Relaxed structures: Ga4Al2N3P3

In Ga4Al2N3P3, one P atom in 6 (next to 4 Ga) was replaced by Si or Sn. All runs used one cell of 24 atoms, in which the atoms and the lattice relaxed.

Ga4Al2N3P3 (P2), relaxed in PBEsol (our DFT code):
{"group": "P2", "cell": {"a": 4.97, "b": 4.943, "c": 7.815, "beta": 108.43}, "sites": [["Al", "1b", 0, 0.8086, 0.5], ["Al", "1d", 0.5, 0.1919, 0.5], ["Ga", "2e", 0.1641, 0.2088, 0.8316], ["Ga", "2e", 0.3324, 0.7917, 0.1684], ["N", "1a", 0, 0.9999, 0], ["N", "2e", 0.3299, 0.9999, 0.6598], ["P", "1c", 0.5, 0.4996, 0], ["P", "2e", 0.1698, 0.4995, 0.3398]]}

Ga4Al2N3P3 (P2), relaxed in OFR2 (VASP):
{"group": "P2", "cell": {"a": 4.967, "b": 4.944, "c": 7.82, "beta": 108.45}, "sites": [["Al", "1b", 0, 0.8061, 0.5], ["Al", "1d", 0.5, 0.1937, 0.5], ["Ga", "2e", 0.1645, 0.2096, 0.8316], ["Ga", "2e", 0.3322, 0.7909, 0.1683], ["N", "1a", 0, 0.0003, 0], ["N", "2e", 0.3298, 0.9998, 0.6596], ["P", "1c", 0.5, 0.5, 0], ["P", "2e", 0.1696, 0.4996, 0.3392]]}

Si substituting for P (next to 4 Ga) in Ga4Al2N3P3 (P2), 1 in 6, relaxed in PBEsol (our DFT code):
24
Lattice="4.9076 0.0886 5.0772 -4.9076 -0.0886 5.0772 2.3215 -7.2972 0" pbc="T T T"
Al 1.213 -3.674 0.973
P -2.454 -0.044 2.539
P 2.473 -4.865 2.563
P 0.008 -2.526 2.565
Si 2.454 0.044 2.643
Ga 1.138 -6.079 3.976
Al -1.293 -3.693 4.044
Al 3.615 -3.604 4.142
Ga 1.191 -1.232 4.056
N -0.074 -4.824 5.042
N -2.512 -2.561 5.042
N 2.29 -7.29 5.083
N 4.836 -4.727 5.136
N 2.393 -2.481 5.136
N -4.876 -0.095 5.083
Ga -1.265 -6.173 6.024
Ga -1.321 -1.212 6.024
Ga 3.528 -6.024 6.131
Al 1.109 -3.623 6.05
Ga 3.701 -1.185 6.131
P 2.313 -4.771 7.642
P -0.151 -2.432 7.641
Ga 1.13 -6.065 9.133
Ga 1.184 -1.218 9.054

Si substituting for P (next to 4 Ga) in Ga4Al2N3P3 (P2), 1 in 6, relaxed in r2SCAN (VASP):
24
Lattice="4.931 0.0594 5.0579 -4.931 -0.0594 5.0579 2.377 -7.3485 0" pbc="T T T"
Al 1.218 -3.684 0.978
P 2.469 -4.877 2.544
P 0.002 -2.522 2.548
P -2.466 -0.03 2.531
Si 2.466 0.03 2.599
Ga 1.178 -6.12 3.971
Al -1.277 -3.704 4.036
Ga 1.218 -1.241 4.027
Al 3.654 -3.645 4.104
N -0.048 -4.834 5.026
N -2.506 -2.574 5.026
N 2.356 -7.345 5.064
N 4.88 -4.767 5.103
N 2.428 -2.522 5.103
N -4.91 -0.063 5.064
Ga -1.258 -6.173 6.039
Al 1.159 -3.665 6.035
Ga -1.296 -1.235 6.039
Ga 3.595 -6.083 6.117
Ga 3.713 -1.207 6.117
P 2.375 -4.826 7.606
P -0.092 -2.471 7.602
Ga 1.199 -1.228 9.029
Ga 1.159 -6.108 9.085

Si substituting for P (next to 4 Ga) in Ga4Al2N3P3 (P2), 1 in 6, relaxed in OFR2 (VASP):
24
Lattice="4.9247 0.0604 5.0521 -4.9247 -0.0604 5.0521 2.3722 -7.3357 0" pbc="T T T"
Al 1.216 -3.678 0.981
P 2.464 -4.871 2.542
P 0.001 -2.515 2.546
P -2.462 -0.03 2.529
Si 2.462 0.03 2.595
Ga 1.175 -6.112 3.969
Al -1.276 -3.698 4.027
Ga 1.218 -1.238 4.02
Al 3.648 -3.638 4.095
N -0.049 -4.838 5.021
N -2.503 -2.558 5.021
N 2.355 -7.333 5.057
N 4.872 -4.769 5.098
N 2.425 -2.506 5.098
N -4.908 -0.064 5.057
Ga -1.259 -6.168 6.031
Al 1.156 -3.658 6.033
Ga -1.293 -1.228 6.031
Ga 3.589 -6.072 6.107
Ga 3.708 -1.203 6.107
P 2.372 -4.821 7.598
P -0.092 -2.464 7.595
Ga 1.197 -1.223 9.021
Ga 1.155 -6.097 9.072

Sn substituting for P (next to 4 Ga) in Ga4Al2N3P3 (P2), 1 in 6, relaxed in PBEsol (our DFT code):
24
Lattice="4.9131 0.2001 5.1891 -4.9131 -0.2001 5.1891 2.1558 -7.2188 0" pbc="T T T"
Al 1.21 -3.646 1.015
P 2.542 -4.911 2.626
P -0.013 -2.561 2.634
P -2.457 -0.1 2.596
Sn 2.457 0.1 2.855
Ga 1.037 -6.018 3.995
Al -1.379 -3.709 4.072
Al 3.534 -3.509 4.275
Ga 1.057 -1.328 4.274
N -0.156 -4.791 5.106
N -2.601 -2.628 5.106
N 2.092 -7.193 5.21
N -4.85 -0.226 5.21
N 4.775 -4.534 5.321
N 2.294 -2.485 5.321
Ga -1.332 -6.205 5.948
Ga -1.425 -1.214 5.948
Al 0.945 -3.573 6.204
Ga 3.369 -5.898 6.269
Ga 3.7 -1.12 6.269
P 2.168 -4.658 7.823
P -0.386 -2.308 7.815
Ga 1.119 -1.201 9.184
Ga 1.099 -5.891 9.463

Sn substituting for P (next to 4 Ga) in Ga4Al2N3P3 (P2), 1 in 6, relaxed in r2SCAN (VASP):
24
Lattice="4.9286 0.1959 5.1851 -4.9286 -0.1959 5.1851 2.1703 -7.2576 0" pbc="T T T"
Al 1.203 -3.655 1.018
P 2.532 -4.93 2.625
P -0.024 -2.57 2.632
Sn 2.464 0.098 2.854
Ga 1.04 -6.058 3.996
Al -1.379 -3.727 4.074
Al 3.549 -3.531 4.262
Ga 1.066 -1.34 4.258
N -0.154 -4.806 5.107
N -2.604 -2.647 5.107
N 2.103 -7.242 5.204
N -4.861 -0.212 5.204
N 4.803 -4.54 5.302
N 2.296 -2.522 5.302
Ga -1.338 -6.225 5.96
Ga -1.42 -1.229 5.96
Al 0.967 -3.603 6.203
Ga 3.388 -5.933 6.269
Ga 3.711 -1.128 6.269
P 2.195 -4.688 7.817
P -0.362 -2.328 7.81
P 2.464 0.098 7.772
Ga 1.13 -1.2 9.181
Ga 1.105 -5.918 9.443

Sn substituting for P (next to 4 Ga) in Ga4Al2N3P3 (P2), 1 in 6, relaxed in OFR2 (VASP):
24
Lattice="4.9164 0.1954 5.1834 -4.9164 -0.1954 5.1834 2.1646 -7.2305 0" pbc="T T T"
Al 1.206 -3.647 1.02
P 2.535 -4.916 2.62
P -0.018 -2.561 2.631
Sn 2.458 0.098 2.856
Ga 1.042 -6.033 3.99
Al -1.376 -3.713 4.069
Al 3.541 -3.518 4.258
Ga 1.058 -1.33 4.261
N -0.151 -4.799 5.103
N -2.601 -2.627 5.103
N 2.1 -7.207 5.205
N -4.851 -0.219 5.205
N 4.783 -4.541 5.308
N 2.298 -2.494 5.308
Ga -1.328 -6.212 5.955
Ga -1.424 -1.213 5.955
Al 0.959 -3.584 6.203
Ga 3.381 -5.907 6.265
Ga 3.7 -1.128 6.265
P 2.183 -4.67 7.815
P -0.37 -2.315 7.804
P 2.458 0.098 7.771
Ga 1.123 -1.198 9.173
Ga 1.107 -5.9 9.444
